Relaxed structures: Y2Ni2Ga

In Y2Ni2Ga, a fraction x of the Ga atoms was replaced by Al. Every composition used one cell of 15 atoms with 3 of these sites, and the atoms and the lattice relaxed.

Y2Ni2Ga (Immm), relaxed in r2SCAN (VASP):
{"group": "Immm", "cell": {"a": 4.173, "b": 5.333, "c": 8.242}, "sites": [["Ga", "2b", 0, 0.5, 0.5], ["Ni", "4g", 0, 0.2674, 0], ["Y", "4i", 0, 0, 0.2981]]}

Y6Ni6AlGa2 (Immm), relaxed in PBEsol (VASP):
{"group": "Immm", "cell": {"a": 5.299, "b": 8.182, "c": 12.41}, "sites": [["Al", "2c", 0, 0, 0.5], ["Ga", "4i", 0, 0, 0.1669], ["Ni", "4e", 0.231, 0.5, 0.5], ["Ni", "8m", 0.2337, 0.5, 0.1657], ["Y", "4g", 0, 0.2961, 0], ["Y", "8l", 0, 0.2984, 0.3327]]}

Y6Ni6Al2Ga (Immm), relaxed in PBEsol (VASP):
{"group": "Immm", "cell": {"a": 5.316, "b": 8.205, "c": 12.412}, "sites": [["Al", "4i", 0, 0, 0.3337], ["Ga", "2a", 0, 0, 0], ["Ni", "4f", 0.2346, 0.5, 0], ["Ni", "8m", 0.2322, 0.5, 0.3322], ["Y", "4h", 0, 0.2991, 0.5], ["Y", "8l", 0, 0.2966, 0.166]]}

Y2Ni2Al (Immm), relaxed in r2SCAN (VASP):
{"group": "Immm", "cell": {"a": 4.167, "b": 5.382, "c": 8.325}, "sites": [["Al", "2b", 0, 0.5, 0.5], ["Ni", "4g", 0, 0.2658, 0], ["Y", "4i", 0, 0, 0.2977]]}
